Relaxed structures: Cd3MgSSe3

In Cd3MgSSe3, a fraction x of the Cd atoms was replaced by Hg. Every composition used one cell of 8 atoms with 3 of these sites, and the atoms and the lattice relaxed.

Cd3MgSSe3 (Pm), relaxed in r2SCAN (our DFT code):
{"group": "Pm", "cell": {"a": 6.939, "b": 4.256, "c": 7.385, "beta": 90.18}, "sites": [["Cd", "1a", 0.5163, 0, 0.671], ["Cd", "1a", 0.9929, 0, 0.3435], ["Cd", "1b", 0.497, 0.5, 0.1634], ["Mg", "1b", 0.9922, 0.5, 0.8219], ["S", "1a", 0.8847, 0, 0.6763], ["Se", "1a", 0.3759, 0, 0.3386], ["Se", "1b", 0.3655, 0.5, 0.8283], ["Se", "1b", 0.879, 0.5, 0.1571]]}

Cd3MgSSe3 (Pm), relaxed in PBEsol (our DFT code):
{"group": "Pm", "cell": {"a": 6.888, "b": 4.233, "c": 7.325, "beta": 90.14}, "sites": [["Cd", "1a", 0.5165, 0, 0.6704], ["Cd", "1a", 0.9929, 0, 0.3436], ["Cd", "1b", 0.497, 0.5, 0.164], ["Mg", "1b", 0.9917, 0.5, 0.8215], ["S", "1a", 0.8838, 0, 0.675], ["Se", "1a", 0.3754, 0, 0.3382], ["Se", "1b", 0.3675, 0.5, 0.8281], ["Se", "1b", 0.8786, 0.5, 0.1591]]}

Cd3MgSSe3 (Pm), relaxed in LDA (VASP):
{"group": "Pm", "cell": {"a": 6.828, "b": 4.194, "c": 7.25, "beta": 90.15}, "sites": [["Cd", "1a", 0.5167, 0, 0.6706], ["Cd", "1a", 0.993, 0, 0.3439], ["Cd", "1b", 0.4974, 0.5, 0.1637], ["Mg", "1b", 0.9916, 0.5, 0.8214], ["S", "1a", 0.8839, 0, 0.6756], ["Se", "1a", 0.3753, 0, 0.3381], ["Se", "1b", 0.3667, 0.5, 0.8278], ["Se", "1b", 0.8788, 0.5, 0.1589]]}

Cd3MgSSe3 (Pm), relaxed in HISS (our DFT code):
{"group": "Pm", "cell": {"a": 6.912, "b": 4.242, "c": 7.359, "beta": 90.15}, "sites": [["Cd", "1a", 0.5156, 0, 0.6707], ["Cd", "1a", 0.9934, 0, 0.3432], ["Cd", "1b", 0.497, 0.5, 0.1638], ["Mg", "1b", 0.992, 0.5, 0.8219], ["S", "1a", 0.8839, 0, 0.6752], ["Se", "1a", 0.376, 0, 0.3384], ["Se", "1b", 0.3667, 0.5, 0.8287], ["Se", "1b", 0.8788, 0.5, 0.1581]]}

Cd3MgSSe3 (Pm), relaxed in HSE06 (VASP):
{"group": "Pm", "cell": {"a": 6.945, "b": 4.262, "c": 7.396, "beta": 90.17}, "sites": [["Cd", "1a", 0.5158, 0, 0.6711], ["Cd", "1a", 0.9932, 0, 0.3432], ["Cd", "1b", 0.497, 0.5, 0.1633], ["Mg", "1b", 0.9921, 0.5, 0.8221], ["S", "1a", 0.8848, 0, 0.6765], ["Se", "1a", 0.3762, 0, 0.3385], ["Se", "1b", 0.3652, 0.5, 0.8285], ["Se", "1b", 0.8792, 0.5, 0.1568]]}

Cd2HgMgSSe3 (Pm), relaxed in r2SCAN (our DFT code):
{"group": "Pm", "cell": {"a": 6.96, "b": 4.266, "c": 7.39, "beta": 90.22}, "sites": [["Cd", "1a", 0.9928, 0, 0.3419], ["Cd", "1b", 0.4978, 0.5, 0.1647], ["Hg", "1a", 0.5184, 0, 0.6719], ["Mg", "1b", 0.9903, 0.5, 0.8217], ["S", "1a", 0.888, 0, 0.6752], ["Se", "1a", 0.3747, 0, 0.3371], ["Se", "1b", 0.3633, 0.5, 0.8308], ["Se", "1b", 0.8782, 0.5, 0.1568]]}

Cd2HgMgSSe3 (Pm), relaxed in PBEsol (our DFT code):
{"group": "Pm", "cell": {"a": 6.904, "b": 4.244, "c": 7.336, "beta": 90.17}, "sites": [["Cd", "1a", 0.9929, 0, 0.3419], ["Cd", "1b", 0.4977, 0.5, 0.1654], ["Hg", "1a", 0.518, 0, 0.6716], ["Mg", "1b", 0.9896, 0.5, 0.821], ["S", "1a", 0.8869, 0, 0.6735], ["Se", "1a", 0.3747, 0, 0.337], ["Se", "1b", 0.3655, 0.5, 0.8309], ["Se", "1b", 0.8782, 0.5, 0.1586]]}

Cd2HgMgSSe3 (Pm), relaxed in LDA (VASP):
{"group": "Pm", "cell": {"a": 6.847, "b": 4.207, "c": 7.263, "beta": 90.2}, "sites": [["Cd", "1a", 0.9929, 0, 0.342], ["Cd", "1b", 0.498, 0.5, 0.1653], ["Hg", "1a", 0.5186, 0, 0.6718], ["Mg", "1b", 0.9896, 0.5, 0.8211], ["S", "1a", 0.8875, 0, 0.674], ["Se", "1a", 0.3744, 0, 0.3365], ["Se", "1b", 0.3644, 0.5, 0.8309], ["Se", "1b", 0.8781, 0.5, 0.1585]]}

Cd2HgMgSSe3 (Pm), relaxed in HISS (our DFT code):
{"group": "Pm", "cell": {"a": 6.921, "b": 4.249, "c": 7.362, "beta": 90.18}, "sites": [["Cd", "1a", 0.9932, 0, 0.3422], ["Cd", "1b", 0.4979, 0.5, 0.165], ["Hg", "1a", 0.5168, 0, 0.6715], ["Mg", "1b", 0.9903, 0.5, 0.8214], ["S", "1a", 0.8857, 0, 0.6743], ["Se", "1a", 0.3754, 0, 0.3375], ["Se", "1b", 0.3656, 0.5, 0.8304], ["Se", "1b", 0.8787, 0.5, 0.1578]]}

Cd2HgMgSSe3 (Pm), relaxed in HSE06 (VASP):
{"group": "Pm", "cell": {"a": 6.958, "b": 4.271, "c": 7.403, "beta": 90.2}, "sites": [["Cd", "1a", 0.9931, 0, 0.342], ["Cd", "1b", 0.4978, 0.5, 0.1645], ["Hg", "1a", 0.5171, 0, 0.6719], ["Mg", "1b", 0.9903, 0.5, 0.8217], ["S", "1a", 0.8869, 0, 0.6755], ["Se", "1a", 0.3756, 0, 0.3375], ["Se", "1b", 0.3638, 0.5, 0.8304], ["Se", "1b", 0.8789, 0.5, 0.1565]]}

CdHg2MgSSe3 (Pm), relaxed in PBEsol (our DFT code):
{"group": "Pm", "cell": {"a": 6.934, "b": 4.256, "c": 7.329, "beta": 90.17}, "sites": [["Cd", "1b", 0.4961, 0.5, 0.1658], ["Hg", "1a", 0.5189, 0, 0.6741], ["Hg", "1a", 0.9947, 0, 0.3405], ["Mg", "1b", 0.991, 0.5, 0.8187], ["S", "1a", 0.8855, 0, 0.6753], ["Se", "1a", 0.3771, 0, 0.3384], ["Se", "1b", 0.3649, 0.5, 0.8309], ["Se", "1b", 0.8753, 0.5, 0.1563]]}

CdHg2MgSSe3 (Pm), relaxed in HSE06 (VASP):
{"group": "Pm", "cell": {"a": 6.984, "b": 4.279, "c": 7.397, "beta": 90.18}, "sites": [["Cd", "1b", 0.4965, 0.5, 0.1651], ["Hg", "1a", 0.5177, 0, 0.6738], ["Hg", "1a", 0.9946, 0, 0.3408], ["Mg", "1b", 0.9916, 0.5, 0.8195], ["S", "1a", 0.8858, 0, 0.6767], ["Se", "1a", 0.3771, 0, 0.3387], ["Se", "1b", 0.3634, 0.5, 0.8306], ["Se", "1b", 0.8766, 0.5, 0.1549]]}

Hg3MgSSe3 (Pm), relaxed in PBEsol (our DFT code):
{"group": "Pm", "cell": {"a": 6.95, "b": 4.262, "c": 7.352, "beta": 90.16}, "sites": [["Hg", "1a", 0.5204, 0, 0.6727], ["Hg", "1a", 0.9939, 0, 0.3426], ["Hg", "1b", 0.4951, 0.5, 0.1631], ["Mg", "1b", 0.9905, 0.5, 0.8204], ["S", "1a", 0.8857, 0, 0.6769], ["Se", "1a", 0.3759, 0, 0.3394], ["Se", "1b", 0.3649, 0.5, 0.8267], ["Se", "1b", 0.877, 0.5, 0.1583]]}

Hg3MgSSe3 (Pm), relaxed in LDA (VASP):
{"group": "Pm", "cell": {"a": 6.897, "b": 4.231, "c": 7.285, "beta": 90.2}, "sites": [["Hg", "1a", 0.5206, 0, 0.673], ["Hg", "1a", 0.9939, 0, 0.3431], ["Hg", "1b", 0.4955, 0.5, 0.1626], ["Mg", "1b", 0.9904, 0.5, 0.8204], ["S", "1a", 0.8862, 0, 0.678], ["Se", "1a", 0.376, 0, 0.3391], ["Se", "1b", 0.3636, 0.5, 0.8259], ["Se", "1b", 0.8774, 0.5, 0.1579]]}

Hg3MgSSe3 (Pm), relaxed in SOGGA11 (VASP):
{"group": "Pm", "cell": {"a": 7.237, "b": 4.395, "c": 7.641, "beta": 90.06}, "sites": [["Hg", "1a", 0.5172, 0, 0.6728], ["Hg", "1a", 0.998, 0, 0.3396], ["Hg", "1b", 0.4968, 0.5, 0.1625], ["Mg", "1b", 0.9913, 0.5, 0.8229], ["S", "1a", 0.8845, 0, 0.6778], ["Se", "1a", 0.3767, 0, 0.3393], ["Se", "1b", 0.3621, 0.5, 0.8294], ["Se", "1b", 0.8768, 0.5, 0.1557]]}

Hg3MgSSe3 (Pm), relaxed in HISS (our DFT code):
{"group": "Pm", "cell": {"a": 6.951, "b": 4.26, "c": 7.359, "beta": 90.16}, "sites": [["Hg", "1a", 0.5189, 0, 0.6726], ["Hg", "1a", 0.994, 0, 0.342], ["Hg", "1b", 0.4959, 0.5, 0.1636], ["Mg", "1b", 0.9911, 0.5, 0.8206], ["S", "1a", 0.8849, 0, 0.6765], ["Se", "1a", 0.3761, 0, 0.339], ["Se", "1b", 0.3652, 0.5, 0.8277], ["Se", "1b", 0.8775, 0.5, 0.158]]}

Hg3MgSSe3 (Pm), relaxed in HSE06 (VASP):
{"group": "Pm", "cell": {"a": 6.996, "b": 4.286, "c": 7.41, "beta": 90.15}, "sites": [["Hg", "1a", 0.5192, 0, 0.6733], ["Hg", "1a", 0.994, 0, 0.3417], ["Hg", "1b", 0.4956, 0.5, 0.1632], ["Mg", "1b", 0.991, 0.5, 0.8206], ["S", "1a", 0.8861, 0, 0.6778], ["Se", "1a", 0.3764, 0, 0.3395], ["Se", "1b", 0.3634, 0.5, 0.8276], ["Se", "1b", 0.8778, 0.5, 0.1563]]}
